Magnetic moments of Gd3RuAu5 (R-3)

The starting structure is that of Y3MnAu5 (R-3), with Y replaced by Gd, and Mn replaced by Ru.

Method
VASP relaxed the atoms and the lattice in PBE+U, with PBE PAW potentials (Ru_pv, Gd, Au), a 520 eV cutoff, Gaussian smearing of 0.1 eV, U = 6 eV on Gd f and 4×4×4 k-points along the computed cell's own vectors. The spins are collinear and spin–orbit coupling is left out, so no moment has an orbital part. An atom's moment is the part within a sphere round it, so the atoms' moments needn't add up to the cell's. In a test, a search of spin orders like the one below ended with antiparallel spins for three in four known antiferromagnets, and with parallel ones for seven in eight ferromagnets.

Computing times, on virtual CPUs of a shared Intel Xeon server
Method | k-points | Work | Runs | Total CPU time
PBE+U (VASP) | 4×4×4 | 1 cell of 18 atoms, relaxed | 4 | 21 h
A total includes any relaxation, mostly from another method's geometry, and further runs for band edges, spin states, other properties or references, whose cells and meshes can differ.

The PBE+U formation energy is against the pure elements, each relaxed by the same method, and has no fitted corrections. In a test on known compounds, such values lay typically 0.05 eV per atom from measured enthalpies, and over 0.18 in one case of ten. It doesn't show whether the crystal is stable against other compounds.

Structure
The crystal is trigonal (R-3). Its 18-atom cell in JSON:
{"lattice_angstrom": [[4.2659, 2.4629, 6.1875], [-4.2659, 2.4629, 6.1875], [0.0, -4.9258, 6.1875]], "species": ["Ru", "Ru", "Gd", "Gd", "Gd", "Gd", "Gd", "Gd", "Au", "Au", "Au", "Au", "Au", "Au", "Au", "Au", "Au", "Au"], "fractional": [[0.6492, 0.6492, 0.6492], [0.3508, 0.3508, 0.3508], [0.8814, 0.1946, 0.6273], [0.6273, 0.8814, 0.1946], [0.1946, 0.6273, 0.8814], [0.1186, 0.8054, 0.3727], [0.3727, 0.1186, 0.8054], [0.8054, 0.3727, 0.1186], [0.0, 0.0, 0.0], [0.5, 0.5, 0.5], [0.7998, 0.7998, 0.7998], [0.2002, 0.2002, 0.2002], [0.9541, 0.5448, 0.3169], [0.3169, 0.9541, 0.5448], [0.5448, 0.3169, 0.9541], [0.0459, 0.4552, 0.6831], [0.6831, 0.0459, 0.4552], [0.4552, 0.6831, 0.0459]]}

Spin moments in μB, in the same order of atoms:
PBE+U: −0.50 −0.50 6.93 6.93 6.93 6.93 6.93 6.93 0.01 0.00 −0.01 −0.01 −0.01 −0.01 −0.01 −0.01 −0.01 −0.01

Results
Net spin moment of the 18-atom cell: PBE+U gives 42.72 μB
Formation energy: PBE+U gives −0.553 eV/atom
Volume: PBE+U gives 21.67 Å³ per atom

In PBE+U the state given has antiparallel spins that don't cancel, and no gap or one of under 0.1 eV. Its spins started with sizes of 7 μB on Gd. The crystal was first relaxed from a start with parallel spins, and two other patterns of signs were then tried at that geometry. The first state is the one given. The nearest other had antiparallel spins that don't cancel, with a net moment of 28.41 μB for this cell, and lay 4 meV per atom of Gd above it. So small a difference leaves the true order open. The relaxation kept the symmetry of the atoms and their starting spins. Any distortions of under 0.02 Å were then averaged out.